Relaxed structures: Zr2Ga

In Zr2Ga, every Ga atom was replaced by Al, Si or Ni. Each began in the structure of Zr2Ga, and the atoms and the lattice relaxed within its symmetry.

Zr2Ga (I4/mcm), relaxed in LAK (VASP):
{"group": "I4/mcm", "cell": {"a": 6.825, "c": 5.487}, "sites": [["Ga", "4a", 0, 0, 0.25], ["Zr", "8h", 0.1546, 0.3454, 0]]}

Zr2Al (I4/mcm), relaxed in PBE (Quantum ESPRESSO):
{"group": "I4/mcm", "cell": {"a": 6.835, "c": 5.402}, "sites": [["Al", "4a", 0, 0, 0.25], ["Zr", "8h", 0.1517, 0.3483, 0]]}

Zr2Si (I4/mcm), relaxed in PBE (Quantum ESPRESSO):
{"group": "I4/mcm", "cell": {"a": 6.627, "c": 5.306}, "sites": [["Si", "4a", 0, 0, 0.25], ["Zr", "8h", 0.158, 0.342, 0]]}

Zr2Ni (I4/mcm), relaxed in LAK (VASP):
{"group": "I4/mcm", "cell": {"a": 6.568, "c": 5.382}, "sites": [["Ni", "4a", 0, 0, 0.25], ["Zr", "8h", 0.1652, 0.3348, 0.5]]}

Zr2Si (I4/mcm), held on the lattice of Zr2Ga, relaxed in PBE (Quantum ESPRESSO):
{"group": "I4/mcm", "cell": {"a": 6.714, "c": 5.445}, "sites": [["Si", "4a", 0, 0, 0.25], ["Zr", "8h", 0.1586, 0.3414, 0]]}
